Relaxed structures: RhAl8

Films of RhAl8 with (100) faces were cut to different thicknesses. Each has the bulk's composition, and bare surfaces. Indices refer to the conventional cell of the ordered crystal (I4/mmm). On the cubic axes of the simpler crystal in which Al and Rh aren't told apart, (100) is of the type {110}. The in-plane lattice was held at the bulk's, and all atoms relaxed.

RhAl8 (I4/mmm), relaxed in r2SCAN:
{"group": "I4/mmm", "cell": {"a": 8.383, "c": 3.913}, "sites": [["Al", "8h", 0.1605, 0.1605, 0.5], ["Al", "8i", 0, 0.3262, 0], ["Rh", "2a", 0, 0, 0]]}

RhAl8 (I4/mmm), relaxed in PBEsol:
{"group": "I4/mmm", "cell": {"a": 8.395, "c": 3.926}, "sites": [["Al", "8h", 0.16, 0.16, 0.5], ["Al", "8i", 0, 0.3256, 0], ["Rh", "2a", 0, 0, 0]]}

RhAl8 (I4/mmm), relaxed in r2SCAN+SOC:
{"group": "I4/mmm", "cell": {"a": 8.381, "c": 3.915}, "sites": [["Al", "8h", 0.1605, 0.1605, 0.5], ["Al", "8i", 0, 0.3262, 0], ["Rh", "2a", 0, 0, 0]]}

The (100) surface of RhAl8 (I4/mmm), 4.2 Å film, relaxed in r2SCAN:
9
Lattice="3.9131 0 0 0 8.383 0 0 0 15.9282" pbc="T T F"
Al 0 0 6.557
Al 0 2.864 6.593
Al 0 5.519 6.593
Al 1.957 1.432 7.964
Rh 1.957 4.191 7.964
Al 1.957 6.951 7.964
Al 0 2.864 9.335
Al 0 5.519 9.335
Al 0 0 9.371

The (100) surface of RhAl8 (I4/mmm), 4.2 Å film, relaxed in PBEsol:
9
Lattice="3.926 0 0 0 8.3946 0 0 0 15.9282" pbc="T T F"
Al 0 0 6.542
Al 0 2.865 6.584
Al 0 5.529 6.584
Al 1.963 1.441 7.964
Rh 1.963 4.197 7.964
Al 1.963 6.954 7.964
Al 0 2.865 9.345
Al 0 5.529 9.345
Al 0 0 9.386

The (100) surface of RhAl8 (I4/mmm), 4.2 Å film, relaxed in r2SCAN+SOC:
9
Lattice="3.9146 0 0 0 8.3815 0 0 0 15.9282" pbc="T T F"
Al 0 0 6.557
Al 0 2.863 6.592
Al 0 5.519 6.592
Al 1.957 1.432 7.964
Rh 1.957 4.191 7.964
Al 1.957 6.95 7.964
Al 0 2.863 9.336
Al 0 5.519 9.336
Al 0 0 9.371

The (100) surface of RhAl8 (I4/mmm), 8.4 Å film, relaxed in r2SCAN:
18
Lattice="3.9131 0 0 0 8.383 0 0 0 20.1255" pbc="T T F"
Al 0 2.878 6.642
Al 0 5.505 6.642
Al 0 0 6.729
Al 1.957 1.476 8.026
Rh 1.957 4.191 8.026
Al 1.957 6.907 8.026
Al 0 2.845 9.327
Al 0 5.538 9.327
Al 0 0 9.459
Al 1.957 4.191 10.666
Al 1.957 1.346 10.799
Al 1.957 7.037 10.799
Rh 0 0 12.099
Al 0 2.716 12.1
Al 0 5.667 12.1
Al 1.957 4.191 13.397
Al 1.957 1.313 13.483
Al 1.957 7.07 13.483

The (100) surface of RhAl8 (I4/mmm), 8.4 Å film, relaxed in PBEsol:
18
Lattice="3.926 0 0 0 8.3946 0 0 0 20.1255" pbc="T T F"
Al 0 2.89 6.634
Al 0 5.504 6.634
Al 0 0 6.731
Al 1.963 1.488 8.016
Rh 1.963 4.197 8.033
Al 1.963 6.906 8.016
Al 0 2.855 9.32
Al 0 5.539 9.32
Al 0 0 9.46
Al 1.963 4.197 10.665
Al 1.963 1.342 10.806
Al 1.963 7.053 10.806
Rh 0 0 12.093
Al 0 2.709 12.109
Al 0 5.685 12.109
Al 1.963 4.197 13.395
Al 1.963 1.307 13.492
Al 1.963 7.088 13.492

The (100) surface of RhAl8 (I4/mmm), 8.4 Å film, relaxed in r2SCAN+SOC:
18
Lattice="3.9146 0 0 0 8.3815 0 0 0 20.1255" pbc="T T F"
Al 0 2.878 6.643
Al 0 5.503 6.643
Al 0 0 6.729
Al 1.957 1.475 8.025
Rh 1.957 4.191 8.024
Al 1.957 6.906 8.025
Al 0 2.845 9.327
Al 0 5.536 9.327
Al 0 0 9.461
Al 1.957 4.191 10.665
Al 1.957 1.345 10.799
Al 1.957 7.036 10.799
Rh 0 0 12.101
Al 0 2.716 12.1
Al 0 5.666 12.1
Al 1.957 4.191 13.397
Al 1.957 1.313 13.482
Al 1.957 7.069 13.482

The (100) surface of RhAl8 (I4/mmm), 12.6 Å film, relaxed in r2SCAN:
27
Lattice="3.9131 0 0 0 8.383 0 0 0 24.3229" pbc="T T F"
Al 0 0 6.717
Al 0 2.851 6.66
Al 0 5.532 6.66
Rh 1.957 4.191 7.835
Al 1.957 1.473 8.04
Al 1.957 6.91 8.04
Al 0 2.869 9.337
Al 0 5.514 9.337
Al 0 0 9.465
Al 1.957 4.191 10.704
Al 1.957 1.369 10.819
Al 1.957 7.014 10.819
Rh 0 0 12.161
Al 0 2.766 12.161
Al 0 5.617 12.161
Al 1.957 1.369 13.504
Al 1.957 7.014 13.504
Al 1.957 4.191 13.619
Al 0 0 14.858
Al 0 2.869 14.986
Al 0 5.514 14.986
Al 1.957 1.473 16.283
Al 1.957 6.91 16.283
Rh 1.957 4.191 16.487
Al 0 0 17.606
Al 0 2.851 17.663
Al 0 5.532 17.663

The (100) surface of RhAl8 (I4/mmm), 12.6 Å film, relaxed in PBEsol:
27
Lattice="3.926 0 0 0 8.3946 0 0 0 24.3229" pbc="T T F"
Al 0 2.863 6.639
Al 0 5.531 6.639
Al 0 0 6.708
Rh 1.963 4.197 7.838
Al 1.963 1.485 8.026
Al 1.963 6.91 8.026
Al 0 2.877 9.322
Al 0 5.518 9.322
Al 0 0 9.466
Al 1.963 4.197 10.688
Al 1.963 1.368 10.821
Al 1.963 7.027 10.821
Rh 0 0 12.161
Al 0 2.768 12.161
Al 0 5.627 12.161
Al 1.963 1.368 13.502
Al 1.963 7.027 13.502
Al 1.963 4.197 13.635
Al 0 0 14.857
Al 0 2.877 15.001
Al 0 5.518 15.001
Al 1.963 1.485 16.297
Al 1.963 6.91 16.297
Rh 1.963 4.197 16.485
Al 0 0 17.615
Al 0 2.863 17.684
Al 0 5.531 17.684

The (100) surface of RhAl8 (I4/mmm), 12.6 Å film, relaxed in r2SCAN+SOC:
27
Lattice="3.9146 0 0 0 8.3815 0 0 0 24.3229" pbc="T T F"
Al 0 0 6.717
Al 0 2.85 6.661
Al 0 5.531 6.661
Rh 1.957 4.191 7.835
Al 1.957 1.474 8.041
Al 1.957 6.908 8.041
Al 0 2.869 9.337
Al 0 5.513 9.337
Al 0 0 9.467
Al 1.957 4.191 10.703
Al 1.957 1.369 10.82
Al 1.957 7.013 10.82
Rh 0 0 12.161
Al 0 2.765 12.161
Al 0 5.616 12.161
Al 1.957 1.369 13.503
Al 1.957 7.013 13.503
Al 1.957 4.191 13.62
Al 0 0 14.856
Al 0 2.869 14.986
Al 0 5.513 14.986
Al 1.957 1.474 16.282
Al 1.957 6.908 16.282
Rh 1.957 4.191 16.488
Al 0 0 17.606
Al 0 2.85 17.662
Al 0 5.531 17.662

The (100) surface of RhAl8 (I4/mmm), 16.8 Å film, relaxed in r2SCAN:
36
Lattice="3.9131 0 0 0 8.383 0 0 0 28.5202" pbc="T T F"
Al 0 2.852 6.641
Al 0 5.531 6.641
Al 0 0 6.694
Rh 1.957 4.191 7.824
Al 1.957 1.484 8.014
Al 1.957 6.899 8.014
Al 0 2.873 9.318
Al 0 5.51 9.318
Al 0 0 9.435
Al 1.957 4.191 10.686
Al 1.957 1.372 10.808
Al 1.957 7.011 10.808
Rh 0 0 12.056
Al 0 2.764 12.177
Al 0 5.619 12.177
Al 1.957 1.346 13.502
Al 1.957 7.036 13.502
Al 1.957 4.191 13.643
Al 0 0 14.877
Al 0 2.845 15.018
Al 0 5.538 15.018
Al 1.957 1.427 16.344
Al 1.957 6.956 16.344
Rh 1.957 4.191 16.464
Al 0 2.82 17.712
Al 0 5.563 17.712
Al 0 0 17.834
Al 1.957 4.191 19.085
Al 1.957 1.319 19.202
Al 1.957 7.064 19.202
Al 0 2.708 20.506
Al 0 5.675 20.506
Rh 0 0 20.696
Al 1.957 4.191 21.826
Al 1.957 1.34 21.879
Al 1.957 7.043 21.879

The (100) surface of RhAl8 (I4/mmm), 16.8 Å film, relaxed in PBEsol:
36
Lattice="3.926 0 0 0 8.3946 0 0 0 28.5202" pbc="T T F"
Al 0 2.867 6.621
Al 0 5.528 6.621
Al 0 0 6.682
Rh 1.963 4.197 7.838
Al 1.963 1.497 7.996
Al 1.963 6.898 7.996
Al 0 2.879 9.303
Al 0 5.516 9.303
Al 0 0 9.433
Al 1.963 4.197 10.671
Al 1.963 1.37 10.806
Al 1.963 7.025 10.806
Rh 0 0 12.058
Al 0 2.763 12.17
Al 0 5.631 12.17
Al 1.963 1.343 13.493
Al 1.963 7.051 13.493
Al 1.963 4.197 13.653
Al 0 0 14.868
Al 0 2.854 15.028
Al 0 5.541 15.028
Al 1.963 1.434 16.35
Al 1.963 6.961 16.35
Rh 1.963 4.197 16.462
Al 0 2.828 17.714
Al 0 5.567 17.714
Al 0 0 17.849
Al 1.963 4.197 19.087
Al 1.963 1.318 19.217
Al 1.963 7.076 19.217
Al 0 2.701 20.524
Al 0 5.694 20.524
Rh 0 0 20.683
Al 1.963 4.197 21.838
Al 1.963 1.33 21.899
Al 1.963 7.064 21.899

The (100) surface of RhAl8 (I4/mmm), 16.8 Å film, relaxed in r2SCAN+SOC:
36
Lattice="3.9146 0 0 0 8.3815 0 0 0 28.5202" pbc="T T F"
Al 0 2.852 6.643
Al 0 5.53 6.643
Al 0 0 6.691
Rh 1.957 4.191 7.825
Al 1.957 1.483 8.014
Al 1.957 6.899 8.014
Al 0 2.872 9.319
Al 0 5.509 9.319
Al 0 0 9.435
Al 1.957 4.191 10.686
Al 1.957 1.371 10.808
Al 1.957 7.011 10.808
Rh 0 0 12.06
Al 0 2.763 12.175
Al 0 5.619 12.175
Al 1.957 1.346 13.501
Al 1.957 7.035 13.501
Al 1.957 4.191 13.643
Al 0 0 14.877
Al 0 2.845 15.019
Al 0 5.537 15.019
Al 1.957 1.428 16.345
Al 1.957 6.954 16.345
Rh 1.957 4.191 16.461
Al 0 2.82 17.712
Al 0 5.561 17.712
Al 0 0 17.835
Al 1.957 4.191 19.085
Al 1.957 1.319 19.201
Al 1.957 7.063 19.201
Al 0 2.708 20.506
Al 0 5.673 20.506
Rh 0 0 20.695
Al 1.957 4.191 21.829
Al 1.957 1.339 21.878
Al 1.957 7.043 21.878
